Relaxed structures: Zr2Ti3C5

One point defect at a time was put into Zr2Ti3C5: Ti vacancy (site 2 of 2); Ti-on-Zr antisite; O interstitial. The perfect cell has 40 atoms. Its lattice was held, and the atoms relaxed.

Zr2Ti3C5 (R-3m), relaxed in r2SCAN+D3(BJ)-ATM:
{"group": "R-3m", "cell": {"a": 3.174, "c": 38.674}, "sites": [["C", "3b", 0, 0, 0.5], ["C", "6c", 0, 0, 0.1035], ["C", "6c", 0, 0, 0.3017], ["Ti", "3a", 0, 0, 0], ["Ti", "6c", 0, 0, 0.1982], ["Zr", "6c", 0, 0, 0.4009]]}

A neutral Ti vacancy (site 2 of 2) in Zr2Ti3C5 (R-3m), 40-atom cell, relaxed in r2SCAN:
{"group": "R3m", "cell": {"a": 6.36, "c": 38.776}, "sites": [["C", "3a", 0, 0, 0.1988], ["C", "3a", 0, 0, 0.3957], ["C", "3a", 0, 0, 0.604], ["C", "3a", 0, 0, 0.8016], ["C", "3a", 0, 0, 0.9995], ["C", "9b", 0.0003, 0.5002, 0.3965], ["C", "9b", 0.0004, 0.5002, 0.8017], ["C", "9b", 0.0011, 0.5005, 0.1983], ["C", "9b", 0.0148, 0.5074, 0.6029], ["C", "9b", 0.1728, 0.3455, 0.3344], ["Ti", "3a", 0, 0, 0.5005], ["Ti", "3a", 0, 0, 0.6987], ["Ti", "9b", 0.1674, 0.3349, 0.6351], ["Ti", "9b", 0.1676, 0.3351, 0.8334], ["Ti", "9b", 0.1703, 0.3407, 0.0302], ["Zr", "3a", 0, 0, 0.098], ["Zr", "3a", 0, 0, 0.8998], ["Zr", "9b", 0.0002, 0.5001, 0.0991], ["Zr", "9b", 0.0026, 0.5013, 0.9023]]}

A neutral Ti vacancy (site 2 of 2) in Zr2Ti3C5 (R-3m), 40-atom cell, relaxed in PBEsol:
{"group": "R3m", "cell": {"a": 6.31, "c": 38.419}, "sites": [["C", "3a", 0, 0, 0.0004], ["C", "3a", 0, 0, 0.1983], ["C", "3a", 0, 0, 0.3959], ["C", "3a", 0, 0, 0.6044], ["C", "3a", 0, 0, 0.8012], ["C", "9b", 0.0106, 0.5053, 0.9993], ["C", "9b", 0.1668, 0.3337, 0.5315], ["C", "9b", 0.1669, 0.3337, 0.9371], ["C", "9b", 0.1671, 0.3342, 0.1349], ["C", "9b", 0.1731, 0.3463, 0.73], ["Ti", "3a", 0, 0, 0.3014], ["Ti", "3a", 0, 0, 0.4996], ["Ti", "9b", 0.0011, 0.5006, 0.6982], ["Ti", "9b", 0.0015, 0.5008, 0.4999], ["Ti", "9b", 0.0062, 0.5031, 0.3031], ["Zr", "3a", 0, 0, 0.0999], ["Zr", "3a", 0, 0, 0.9019], ["Zr", "9b", 0.1668, 0.3336, 0.2343], ["Zr", "9b", 0.1678, 0.3355, 0.4311]]}

A neutral Ti vacancy (site 2 of 2) in Zr2Ti3C5 (R-3m), 40-atom cell, relaxed in r2SCAN+D3(BJ)-ATM:
{"group": "R3m", "cell": {"a": 6.347, "c": 38.674}, "sites": [["C", "3a", 0, 0, 0.1988], ["C", "3a", 0, 0, 0.3957], ["C", "3a", 0, 0, 0.604], ["C", "3a", 0, 0, 0.8016], ["C", "3a", 0, 0, 0.9995], ["C", "9b", 0.0003, 0.5002, 0.3965], ["C", "9b", 0.0004, 0.5002, 0.8017], ["C", "9b", 0.001, 0.5005, 0.1983], ["C", "9b", 0.0144, 0.5072, 0.603], ["C", "9b", 0.1726, 0.3451, 0.3343], ["Ti", "3a", 0, 0, 0.5005], ["Ti", "3a", 0, 0, 0.6987], ["Ti", "9b", 0.1674, 0.3348, 0.6351], ["Ti", "9b", 0.1675, 0.3351, 0.8334], ["Ti", "9b", 0.1703, 0.3406, 0.0301], ["Zr", "3a", 0, 0, 0.098], ["Zr", "3a", 0, 0, 0.8999], ["Zr", "9b", 0.0002, 0.5001, 0.0991], ["Zr", "9b", 0.0026, 0.5013, 0.9023]]}

A neutral Ti-on-Zr antisite in Zr2Ti3C5 (R-3m), 40-atom cell, relaxed in r2SCAN:
{"group": "R3m", "cell": {"a": 6.36, "c": 38.776}, "sites": [["C", "3a", 0, 0, 0.1986], ["C", "3a", 0, 0, 0.3966], ["C", "3a", 0, 0, 0.6032], ["C", "3a", 0, 0, 0.8021], ["C", "3a", 0, 0, 0.9997], ["C", "9b", 0.0012, 0.5006, 0.9996], ["C", "9b", 0.0084, 0.5042, 0.6024], ["C", "9b", 0.1667, 0.3334, 0.7299], ["C", "9b", 0.1673, 0.3346, 0.1355], ["C", "9b", 0.1708, 0.3417, 0.5327], ["Ti", "3a", 0, 0, 0.3014], ["Ti", "3a", 0, 0, 0.5004], ["Ti", "3a", 0, 0, 0.698], ["Ti", "3a", 0, 0, 0.9008], ["Ti", "9b", 0.0024, 0.5012, 0.5006], ["Ti", "9b", 0.1667, 0.3334, 0.0315], ["Ti", "9b", 0.1679, 0.3358, 0.6344], ["Zr", "3a", 0, 0, 0.0995], ["Zr", "9b", 0, 0.5, 0.9009], ["Zr", "9b", 0.1667, 0.3333, 0.4326]]}

A neutral Ti-on-Zr antisite in Zr2Ti3C5 (R-3m), 40-atom cell, relaxed in PBEsol:
{"group": "R3m", "cell": {"a": 6.31, "c": 38.419}, "sites": [["C", "3a", 0, 0, 0.1036], ["C", "3a", 0, 0, 0.3016], ["C", "3a", 0, 0, 0.5003], ["C", "3a", 0, 0, 0.6978], ["C", "3a", 0, 0, 0.8966], ["C", "9b", 0, 0.5, 0.1036], ["C", "9b", 0.001, 0.5005, 0.6977], ["C", "9b", 0.0084, 0.5042, 0.3007], ["C", "9b", 0.1672, 0.3343, 0.8338], ["C", "9b", 0.1709, 0.3418, 0.2308], ["Ti", "3a", 0, 0, 0.1987], ["Ti", "3a", 0, 0, 0.5991], ["Ti", "3a", 0, 0, 0.8021], ["Ti", "3a", 0, 0, 0.9995], ["Ti", "9b", 0.0001, 0.5001, 0.8019], ["Ti", "9b", 0.0022, 0.5011, 0.1988], ["Ti", "9b", 0.1677, 0.3355, 0.3327], ["Zr", "3a", 0, 0, 0.4006], ["Zr", "9b", 0.1667, 0.3333, 0.9324], ["Zr", "9b", 0.1667, 0.3334, 0.7341]]}

A neutral Ti-on-Zr antisite in Zr2Ti3C5 (R-3m), 40-atom cell, relaxed in r2SCAN+D3(BJ)-ATM:
{"group": "R3m", "cell": {"a": 6.347, "c": 38.674}, "sites": [["C", "3a", 0, 0, 0.1985], ["C", "3a", 0, 0, 0.3965], ["C", "3a", 0, 0, 0.6032], ["C", "3a", 0, 0, 0.8021], ["C", "3a", 0, 0, 0.9997], ["C", "9b", 0.0012, 0.5006, 0.9996], ["C", "9b", 0.0084, 0.5042, 0.6024], ["C", "9b", 0.1667, 0.3334, 0.7298], ["C", "9b", 0.1673, 0.3346, 0.1355], ["C", "9b", 0.1709, 0.3417, 0.5327], ["Ti", "3a", 0, 0, 0.3014], ["Ti", "3a", 0, 0, 0.5004], ["Ti", "3a", 0, 0, 0.6979], ["Ti", "3a", 0, 0, 0.9008], ["Ti", "9b", 0.0024, 0.5012, 0.5006], ["Ti", "9b", 0.1667, 0.3334, 0.0314], ["Ti", "9b", 0.1679, 0.3357, 0.6344], ["Zr", "3a", 0, 0, 0.0995], ["Zr", "9b", 0, 0.5, 0.9009], ["Zr", "9b", 0.1667, 0.3333, 0.4326]]}

A neutral O interstitial in Zr2Ti3C5 (R-3m), 40-atom cell, relaxed in r2SCAN:
41
Lattice="6.3601 0 0 3.18 5.508 0 0 3.672 12.9253" pbc="T T T"
C 1.551 0.908 1.177
C 4.731 0.908 1.188
C 3.14 3.664 1.19
C 6.322 3.664 1.19
Zr 4.731 4.598 2.53
Zr 3.14 1.829 2.565
Zr 6.322 1.829 2.565
Zr 7.911 4.573 2.581
C 1.551 2.702 3.873
C 4.731 2.759 3.953
C 3.156 5.492 3.976
C 6.307 5.492 3.976
Ti 3.264 3.699 5.143
Ti 6.199 3.699 5.143
Ti 4.731 6.405 5.171
Ti 7.911 6.509 5.218
O 1.551 3.575 6.076
C 4.731 4.597 6.416
C 7.911 4.833 6.523
C 6.383 7.291 6.465
C 9.44 7.291 6.465
Ti 4.731 2.735 7.684
Ti 3.165 5.57 7.71
Ti 6.298 5.57 7.71
Ti 1.551 2.687 7.808
C 3.133 3.661 8.909
C 6.33 3.661 8.909
C 4.731 6.418 8.922
C 7.911 6.443 8.93
Zr 1.551 4.59 10.308
Zr 4.731 4.584 10.303
Zr 3.131 7.344 10.334
Zr 6.332 7.344 10.334
C 3.145 5.502 11.685
C 6.318 5.502 11.685
C 4.731 8.259 11.686
C 7.911 8.258 11.687
Ti 3.141 3.67 12.9
Ti 6.321 3.67 12.9
Ti 4.731 6.413 12.902
Ti 7.911 6.418 12.904

A neutral O interstitial in Zr2Ti3C5 (R-3m), 40-atom cell, relaxed in PBEsol:
41
Lattice="6.3099 0 0 3.155 5.4646 0 0 3.643 12.8065" pbc="T T T"
C 1.539 0.904 1.164
C 4.694 0.903 1.174
C 3.115 3.637 1.175
C 6.272 3.637 1.175
Zr 3.116 1.816 2.538
Zr 6.272 1.816 2.538
Zr 4.694 4.563 2.509
Zr 7.849 4.54 2.556
C 1.539 2.689 3.85
C 4.694 2.735 3.912
C 3.129 5.455 3.943
C 6.259 5.455 3.943
Ti 3.241 3.669 5.095
Ti 6.147 3.669 5.095
Ti 4.694 6.355 5.128
Ti 7.849 6.458 5.158
O 1.539 3.533 6.015
C 4.694 4.566 6.365
C 6.327 7.236 6.402
C 9.371 7.236 6.402
C 7.849 4.785 6.455
Ti 4.694 2.714 7.612
Ti 3.144 5.519 7.644
Ti 6.244 5.519 7.644
Ti 1.539 2.663 7.739
C 3.111 3.634 8.824
C 6.277 3.634 8.824
C 4.694 6.363 8.841
C 7.849 6.389 8.841
Zr 4.694 4.546 10.214
Zr 1.539 4.553 10.215
Zr 3.106 7.286 10.238
Zr 6.281 7.286 10.238
C 3.119 5.458 11.582
C 6.269 5.458 11.582
C 4.694 8.194 11.584
C 7.849 8.193 11.587
Ti 3.117 3.64 12.782
Ti 6.271 3.64 12.782
Ti 4.694 6.365 12.784
Ti 7.849 6.369 12.785

A neutral O interstitial in Zr2Ti3C5 (R-3m), 40-atom cell, relaxed in r2SCAN+D3(BJ)-ATM:
41
Lattice="6.3475 0 0 3.1737 5.4971 0 0 3.6647 12.8913" pbc="T T T"
C 1.548 0.907 1.174
C 4.722 0.907 1.184
C 3.134 3.658 1.187
C 6.31 3.658 1.187
Zr 4.722 4.589 2.525
Zr 3.134 1.826 2.559
Zr 6.31 1.826 2.559
Zr 7.896 4.565 2.574
C 1.548 2.697 3.865
C 4.722 2.754 3.942
C 3.149 5.482 3.967
C 6.295 5.482 3.967
Ti 3.257 3.691 5.131
Ti 6.187 3.691 5.131
Ti 4.722 6.394 5.159
Ti 7.896 6.496 5.203
O 1.548 3.566 6.058
C 4.722 4.589 6.401
C 6.369 7.277 6.447
C 9.422 7.277 6.447
C 7.896 4.823 6.505
Ti 4.722 2.729 7.663
Ti 3.159 5.557 7.69
Ti 6.285 5.557 7.69
Ti 1.548 2.681 7.787
C 3.127 3.654 8.884
C 6.317 3.654 8.884
C 4.722 6.405 8.898
C 7.896 6.429 8.905
Zr 1.548 4.58 10.28
Zr 4.722 4.575 10.276
Zr 3.125 7.33 10.306
Zr 6.319 7.33 10.306
C 3.138 5.491 11.654
C 6.306 5.491 11.654
C 4.722 8.243 11.656
C 7.896 8.241 11.657
Ti 3.135 3.662 12.867
Ti 6.309 3.662 12.867
Ti 4.722 6.401 12.868
Ti 7.896 6.406 12.87
